Crystal record: In4GaP3As2 (R3m)

The starting structure is that of InP (F-43m), with 2/5 of the P replaced by As and 1/5 of the In replaced by Ga in one ordered arrangement.

We optimised the atoms and lattice with plane-wave PBEsol in VASP, keeping the symmetry. For comparison we relaxed it with the machine-learned potential PET-MAD-S 1.6.

Computing times, on virtual CPUs of a shared server
Method | k-points | One run
PBEsol (VASP) | 6×6×6 | 2.9 min on 2 CPUs
PET-MAD-S 1.6 | n/a | under 1 s on 1 CPU
One run is the wall time to compute the 10-atom cell from scratch, at fixed geometry with those k-points, plus any analysis of its bands, orbitals and charges, which differs between methods.

The formation energy's elemental references include orthorhombic P.

The crystal is trigonal (R3m). Its primitive cell in JSON:
{"lattice_angstrom": [[-4.156, 0.0, 0.0], [-2.078, 3.5992, 0.0], [2.078, -1.1997, -17.0099]], "species": ["P", "P", "P", "Ga", "As", "As", "In", "In", "In", "In"], "fractional": [[0.9478, 0.9478, 0.8433], [0.1514, 0.1514, 0.4543], [0.3479, 0.3479, 0.0437], [0.6014, 0.6014, 0.8041], [0.5534, 0.5534, 0.6602], [0.75, 0.75, 0.25], [0.9978, 0.9978, 0.9935], [0.2012, 0.2012, 0.6036], [0.8014, 0.8014, 0.4043], [0.3976, 0.3976, 0.1929]]}

Ga has 1 As at 2.45 and 3 P at 2.49 Å.

At 0 K, PBEsol finds no imaginary vibration at the zone centre.

Property | Method and value
Formation energy (eV/atom) | PBEsol gives −0.195, PET-MAD-S 1.6 gives −0.364
Volume per atom (Å³) | PBEsol gives 25.44, PET-MAD-S 1.6 gives 25.69
Bulk modulus (GPa) | PET-MAD-S 1.6 gives 62
Highest TO phonon at Γ (cm⁻¹) | PBEsol gives 326, PET-MAD-S 1.6 gives 335

It has no band gap in PBEsol. mBJ in the program VASP has no result, as it failed a test of convergence.